Relaxed structures: B2NP

Biaxial strain was applied to B2NP in the (001) plane. Positive strain is tensile. Indices refer to the conventional cell of the ordered crystal (P-4m2). The atoms and the rest of the lattice relaxed, so that the only stress is the imposed one.

B2NP (P-4m2), relaxed in r2SCAN (VASP):
{"group": "P-4m2", "cell": {"a": 2.902, "c": 4.136}, "sites": [["B", "2g", 0, 0.5, 0.2915], ["N", "1d", 0, 0, 0.5], ["P", "1b", 0.5, 0.5, 0]]}

B2NP (P-4m2), relaxed in WC (ABINIT):
{"group": "P-4m2", "cell": {"a": 2.89, "c": 4.137}, "sites": [["B", "2g", 0, 0.5, 0.2938], ["N", "1d", 0, 0, 0.5], ["P", "1b", 0.5, 0.5, 0]]}

B2NP (P-4m2), -2% biaxial strain in the (001) plane, relaxed in r2SCAN (VASP):
{"group": "P-4m2", "cell": {"a": 2.844, "c": 4.171}, "sites": [["B", "2g", 0, 0.5, 0.2928], ["N", "1d", 0, 0, 0.5], ["P", "1b", 0.5, 0.5, 0]]}

B2NP (P-4m2), -2% biaxial strain in the (001) plane, relaxed in PBEsol (VASP):
{"group": "P-4m2", "cell": {"a": 2.828, "c": 4.173}, "sites": [["B", "2g", 0, 0.5, 0.2957], ["N", "1d", 0, 0, 0.5], ["P", "1b", 0.5, 0.5, 0]]}

B2NP (P-4m2), -2% biaxial strain in the (001) plane, relaxed in WC (ABINIT):
{"group": "P-4m2", "cell": {"a": 2.832, "c": 4.176}, "sites": [["B", "2g", 0, 0.5, 0.2951], ["N", "1d", 0, 0, 0.5], ["P", "1b", 0.5, 0.5, 0]]}

B2NP (P-4m2), -1% biaxial strain in the (001) plane, relaxed in r2SCAN (VASP):
{"group": "P-4m2", "cell": {"a": 2.873, "c": 4.154}, "sites": [["B", "2g", 0, 0.5, 0.2922], ["N", "1d", 0, 0, 0.5], ["P", "1b", 0.5, 0.5, 0]]}

B2NP (P-4m2), -1% biaxial strain in the (001) plane, relaxed in PBEsol (VASP):
{"group": "P-4m2", "cell": {"a": 2.857, "c": 4.154}, "sites": [["B", "2g", 0, 0.5, 0.2951], ["N", "1d", 0, 0, 0.5], ["P", "1b", 0.5, 0.5, 0]]}

B2NP (P-4m2), -1% biaxial strain in the (001) plane, relaxed in WC (ABINIT):
{"group": "P-4m2", "cell": {"a": 2.861, "c": 4.157}, "sites": [["B", "2g", 0, 0.5, 0.2945], ["N", "1d", 0, 0, 0.5], ["P", "1b", 0.5, 0.5, 0]]}

B2NP (P-4m2), +1% biaxial strain in the (001) plane, relaxed in r2SCAN (VASP):
{"group": "P-4m2", "cell": {"a": 2.931, "c": 4.118}, "sites": [["B", "2g", 0, 0.5, 0.2907], ["N", "1d", 0, 0, 0.5], ["P", "1b", 0.5, 0.5, 0]]}

B2NP (P-4m2), +1% biaxial strain in the (001) plane, relaxed in PBEsol (VASP):
{"group": "P-4m2", "cell": {"a": 2.915, "c": 4.115}, "sites": [["B", "2g", 0, 0.5, 0.2938], ["N", "1d", 0, 0, 0.5], ["P", "1b", 0.5, 0.5, 0]]}

B2NP (P-4m2), +1% biaxial strain in the (001) plane, relaxed in WC (ABINIT):
{"group": "P-4m2", "cell": {"a": 2.919, "c": 4.118}, "sites": [["B", "2g", 0, 0.5, 0.2932], ["N", "1d", 0, 0, 0.5], ["P", "1b", 0.5, 0.5, 0]]}

B2NP (P-4m2), +2% biaxial strain in the (001) plane, relaxed in r2SCAN (VASP):
{"group": "P-4m2", "cell": {"a": 2.96, "c": 4.101}, "sites": [["B", "2g", 0, 0.5, 0.29], ["N", "1d", 0, 0, 0.5], ["P", "1b", 0.5, 0.5, 0]]}

B2NP (P-4m2), +2% biaxial strain in the (001) plane, relaxed in PBEsol (VASP):
{"group": "P-4m2", "cell": {"a": 2.944, "c": 4.095}, "sites": [["B", "2g", 0, 0.5, 0.2931], ["N", "1d", 0, 0, 0.5], ["P", "1b", 0.5, 0.5, 0]]}

B2NP (P-4m2), +2% biaxial strain in the (001) plane, relaxed in WC (ABINIT):
{"group": "P-4m2", "cell": {"a": 2.947, "c": 4.099}, "sites": [["B", "2g", 0, 0.5, 0.2925], ["N", "1d", 0, 0, 0.5], ["P", "1b", 0.5, 0.5, 0]]}

B2NP (P-4m2), +2% biaxial strain in the (001) plane, other dimensions held, relaxed in r2SCAN (VASP):
{"group": "P-4m2", "cell": {"a": 2.96, "c": 4.136}, "sites": [["B", "2g", 0, 0.5, 0.2897], ["N", "1d", 0, 0, 0.5], ["P", "1b", 0.5, 0.5, 0]]}

B2NP (P-4m2), +2% biaxial strain in the (001) plane, other dimensions held, relaxed in PBEsol (VASP):
{"group": "P-4m2", "cell": {"a": 2.944, "c": 4.134}, "sites": [["B", "2g", 0, 0.5, 0.2928], ["N", "1d", 0, 0, 0.5], ["P", "1b", 0.5, 0.5, 0]]}

B2NP (P-4m2), +2% biaxial strain in the (001) plane, other dimensions held, relaxed in WC (ABINIT):
{"group": "P-4m2", "cell": {"a": 2.947, "c": 4.137}, "sites": [["B", "2g", 0, 0.5, 0.2922], ["N", "1d", 0, 0, 0.5], ["P", "1b", 0.5, 0.5, 0]]}
